Relaxed structures: Fe4CoPd2Ni

Films of Fe4CoPd2Ni with (110) faces were cut to different thicknesses. Each has the bulk's composition, and bare surfaces. The in-plane lattice was held at the bulk's, and all atoms relaxed.

The (110) surface of Fe4CoPd2Ni (P4mm), 3.7 Å film, spin-polarized, relaxed in PBEsol:
16
Lattice="13.8493 0 0 0 3.7327 0 0 0 14.8701" pbc="T T F"
Fe 3.588 1.866 6.427
Co 5.023 0 6.539
Pd 8.368 0 6.484
Pd 12.244 0 6.495
Fe 6.493 1.866 6.532
Ni 2.099 0 6.631
Fe 0.342 1.866 6.654
Fe 10.316 1.866 6.665
Fe 0.342 0 8.216
Fe 10.316 0 8.205
Ni 2.099 1.866 8.239
Fe 6.493 0 8.338
Co 5.023 1.866 8.331
Fe 3.588 0 8.444
Pd 8.368 1.866 8.386
Pd 12.244 1.866 8.376

The (110) surface of Fe4CoPd2Ni (P4mm), 5.6 Å film, spin-polarized, relaxed in PBEsol:
24
Lattice="13.8493 0 0 0 3.7327 0 0 0 16.7402" pbc="T T F"
Fe 3.535 1.866 6.335
Co 4.993 0 6.523
Pd 8.452 0 6.46
Pd 12.261 0 6.471
Fe 6.47 1.866 6.593
Ni 1.987 0 6.653
Fe 0.404 1.866 6.663
Fe 10.35 1.866 6.69
Fe 0.288 0 8.37
Fe 3.57 0 8.37
Fe 6.59 0 8.37
Fe 10.358 0 8.37
Ni 2.083 1.866 8.37
Co 4.918 1.866 8.37
Pd 8.421 1.866 8.37
Pd 12.288 1.866 8.37
Fe 10.35 1.866 10.05
Ni 1.987 0 10.087
Fe 0.404 1.866 10.077
Fe 6.47 1.866 10.147
Co 4.993 0 10.217
Pd 8.452 0 10.281
Pd 12.261 0 10.27
Fe 3.535 1.866 10.406

The (110) surface of Fe4CoPd2Ni (P4mm), 7.5 Å film, spin-polarized, relaxed in PBEsol:
32
Lattice="13.8493 0 0 0 3.7327 0 0 0 18.6104" pbc="T T F"
Pd 8.435 0 6.433
Pd 12.276 0 6.447
Fe 3.524 1.866 6.411
Co 5.036 0 6.504
Fe 6.516 1.866 6.574
Fe 10.348 1.866 6.604
Ni 1.93 0 6.705
Fe 0.367 1.866 6.684
Fe 3.581 0 8.325
Fe 10.359 0 8.312
Pd 8.489 1.866 8.344
Pd 12.216 1.866 8.342
Fe 0.252 0 8.413
Fe 6.61 0 8.377
Ni 2.004 1.866 8.424
Co 5.001 1.866 8.352
Ni 2.004 0 10.187
Fe 0.252 1.866 10.197
Fe 6.61 1.866 10.233
Co 5.001 0 10.258
Pd 8.489 0 10.267
Pd 12.216 0 10.269
Fe 3.581 1.866 10.285
Fe 10.359 1.866 10.299
Fe 0.367 0 11.926
Ni 1.93 1.866 11.905
Fe 6.516 0 12.036
Fe 10.348 0 12.007
Co 5.036 1.866 12.107
Fe 3.524 0 12.2
Pd 8.435 1.866 12.178
Pd 12.276 1.866 12.163

The (110) surface of Fe4CoPd2Ni (P4mm), 9.4 Å film, spin-polarized, relaxed in PBEsol:
40
Lattice="13.8493 0 0 0 3.7327 0 0 0 20.4805" pbc="T T F"
Pd 8.482 0 6.359
Pd 12.269 0 6.434
Fe 6.472 1.866 6.465
Co 4.972 0 6.557
Fe 3.502 1.866 6.647
Fe 10.359 1.866 6.569
Fe 0.387 1.866 6.705
Ni 1.966 0 6.824
Fe 6.665 0 8.239
Fe 10.338 0 8.261
Pd 8.474 1.866 8.285
Pd 12.193 1.866 8.331
Fe 0.191 0 8.414
Co 5.159 1.866 8.388
Fe 3.599 0 8.529
Ni 1.901 1.866 8.528
Ni 1.844 0 10.24
Co 5.272 0 10.24
Pd 8.496 0 10.24
Pd 12.118 0 10.24
Fe 0.171 1.866 10.24
Fe 3.6 1.866 10.24
Fe 6.688 1.866 10.24
Fe 10.315 1.866 10.24
Fe 3.599 0 11.951
Ni 1.901 1.866 11.952
Fe 0.191 0 12.067
Co 5.159 1.866 12.092
Pd 12.193 1.866 12.15
Fe 6.665 0 12.242
Fe 10.338 0 12.22
Pd 8.474 1.866 12.195
Ni 1.966 0 13.657
Fe 0.387 1.866 13.776
Fe 3.502 1.866 13.834
Co 4.972 0 13.923
Fe 10.359 1.866 13.912
Pd 12.269 0 14.047
Fe 6.472 1.866 14.016
Pd 8.482 0 14.121
